Tetragonal MgZrRuAg from first principles

This crystal was derived from MgZrRuRh (P4mm) by replacing Rh by Ag.

Method
The geometry is from r2SCAN (our DFT code, 500 eV cutoff) under symmetry constraints. Values from PBEsol (our DFT code) follow a separate relaxation.

Computing times, on virtual CPUs of a shared AMD EPYC server
Method | k-points | One run
r2SCAN (our DFT code) | 11×11×6 | 44 s on 1 CPU
PBEsol (our DFT code) | 11×11×6 | 24 s on 1 CPU
TM (VASP) | 11×11×6 | not given
rSCAN (VASP) | 11×11×6 | not given
HSE06 (our DFT code) | 9×9×5 | 79 s on 2 CPUs
One run is the wall time to compute the 4-atom cell from scratch, at fixed geometry with those k-points, plus any analysis of its bands, orbitals and charges, which differs between methods.

The plasma energy is the unscreened one, from the bands' slopes on the Fermi surface, which was sampled on a fine grid of its own, and not on the k-mesh. It is not the plasmon's energy, which is shifted by transitions between bands. Among metals that have been measured, Drude fits to optical data mostly come within 10% of such values for simple and noble metals. They are up to about 40% lower for transition metals and their compounds, and lower still for strongly correlated ones. The mean over directions is a root mean square. The product ρλ of resistivity and mean free path follows from the Fermi surface alone, which was sampled on a fine grid of its own, and not on the k-mesh. It assumes one mean free path λ for all electrons, and gives neither ρ nor λ by itself. The smaller it is, the less resistivity a thin film's or wire's surfaces add. As a guide to real films it is rough: among metals that have been measured, fits to resistivity against thickness match it for some, and are larger for most, at times tenfold. The mean over directions is a harmonic one, and can be far from the value in any one direction: here the values in the basal plane and along c differ by a factor of up to 1.8.

Structure
The crystal is tetragonal (P4mm). Its primitive cell in extended XYZ format, in Å:
4
Lattice="3.2423 0 0 0 3.2423 0 0 0 6.8349" pbc="T T T"
Mg 0 0 0.086
Zr 0 0 3.154
Ru 1.621 1.621 1.755
Ag 1.621 1.621 5.229

Stability
At 0 K, PBEsol finds an imaginary vibration in a supercell of 128 atoms, which may only come from too few k-points, though PBEsol in the program VASP finds no imaginary vibration at the zone centre.

Properties
Method | Formation energy (eV/atom) | Volume per atom (Å³) | Drude plasma energy (mean over directions), in eV | Resistivity times mean free path, ρλ (mean over directions), in 10⁻¹⁶ Ω m²
r2SCAN | −0.281 | 17.96 | 4.25 | 15.7
PBEsol | −0.255 | 17.54 | 4.24 | 14.7

It has no band gap in r2SCAN. It has none in HSE06 either. Local-orbital PBEsol in the program CP2K has no result, as it failed a test of convergence.